Relaxed structures: Li2SnI4

In Li2SnI4, every Sn atom was replaced by Ge or Pb. Each began in the structure of Li2SnI4, and the atoms and the lattice relaxed within its symmetry.

Li2SnI4 (C2/m), relaxed in PBEsol (our DFT code):
{"group": "C2/m", "cell": {"a": 14.891, "b": 4.598, "c": 7.455, "beta": 106.67}, "sites": [["I", "4i", 0.126, 0, 0.4223], ["I", "4i", 0.1333, 0.5, 0.9388], ["Li", "4i", 0.1935, 0.5, 0.6221], ["Sn", "2a", 0, 0, 0]]}

Li2SnI4 (C2/m), relaxed in SCAN (VASP):
{"group": "C2/m", "cell": {"a": 14.84, "b": 4.645, "c": 7.735, "beta": 103.71}, "sites": [["I", "4i", 0.128, 0, 0.3983], ["I", "4i", 0.1283, 0.5, 0.9106], ["Li", "4i", 0.1801, 0.5, 0.5937], ["Sn", "2a", 0, 0, 0]]}

Li2GeI4 (C2/m), relaxed in PBEsol (our DFT code):
{"group": "C2/m", "cell": {"a": 15.262, "b": 4.227, "c": 7.291, "beta": 116.73}, "sites": [["Ge", "2a", 0, 0, 0], ["I", "4i", 0.1202, 0, 0.4505], ["I", "4i", 0.133, 0.5, 0.9722], ["Li", "4i", 0.2341, 0.5, 0.6889]]}

Li2GeI4 (C2/m), relaxed in SCAN (VASP):
{"group": "C2/m", "cell": {"a": 15.367, "b": 4.338, "c": 7.394, "beta": 115.69}, "sites": [["Ge", "2a", 0, 0, 0], ["I", "4i", 0.1213, 0, 0.4442], ["I", "4i", 0.1304, 0.5, 0.967], ["Li", "4i", 0.2253, 0.5, 0.6786]]}

Li2PbI4 (C2/m), relaxed in PBEsol (our DFT code):
{"group": "C2/m", "cell": {"a": 14.876, "b": 4.667, "c": 7.529, "beta": 105.03}, "sites": [["I", "4i", 0.1276, 0, 0.4173], ["I", "4i", 0.1338, 0.5, 0.929], ["Li", "4i", 0.188, 0.5, 0.6089], ["Pb", "2a", 0, 0, 0]]}

Li2PbI4 (C2/m), relaxed in SCAN (VASP):
{"group": "C2/m", "cell": {"a": 14.912, "b": 4.694, "c": 7.766, "beta": 103.35}, "sites": [["I", "4i", 0.1292, 0, 0.4001], ["I", "4i", 0.1294, 0.5, 0.9079], ["Li", "4i", 0.1796, 0.5, 0.5909], ["Pb", "2a", 0, 0, 0]]}

Li2GeI4 (C2/m), held on the lattice of Li2SnI4, relaxed in r2SCAN (our DFT code):
{"group": "C2/m", "cell": {"a": 14.899, "b": 4.654, "c": 7.779, "beta": 103.43}, "sites": [["Ge", "2a", 0, 0, 0], ["I", "4i", 0.1112, 0.5, 0.8948], ["I", "4i", 0.132, 0, 0.3707], ["Li", "4i", 0.1697, 0.5, 0.5793]]}

Li2GeI4 (C2/m), held on the lattice of Li2SnI4, relaxed in PBEsol (our DFT code):
{"group": "C2/m", "cell": {"a": 14.876, "b": 4.598, "c": 7.466, "beta": 106.42}, "sites": [["Ge", "2a", 0, 0, 0], ["I", "4i", 0.1155, 0.5, 0.9172], ["I", "4i", 0.1282, 0, 0.3921], ["Li", "4i", 0.1807, 0.5, 0.6047]]}

Li2GeI4 (C2/m), held on the lattice of Li2SnI4, relaxed in SCAN (VASP):
{"group": "C2/m", "cell": {"a": 14.839, "b": 4.645, "c": 7.737, "beta": 103.71}, "sites": [["Ge", "2a", 0, 0, 0], ["I", "4i", 0.1124, 0.5, 0.8978], ["I", "4i", 0.1314, 0, 0.3727], ["Li", "4i", 0.1702, 0.5, 0.5814]]}
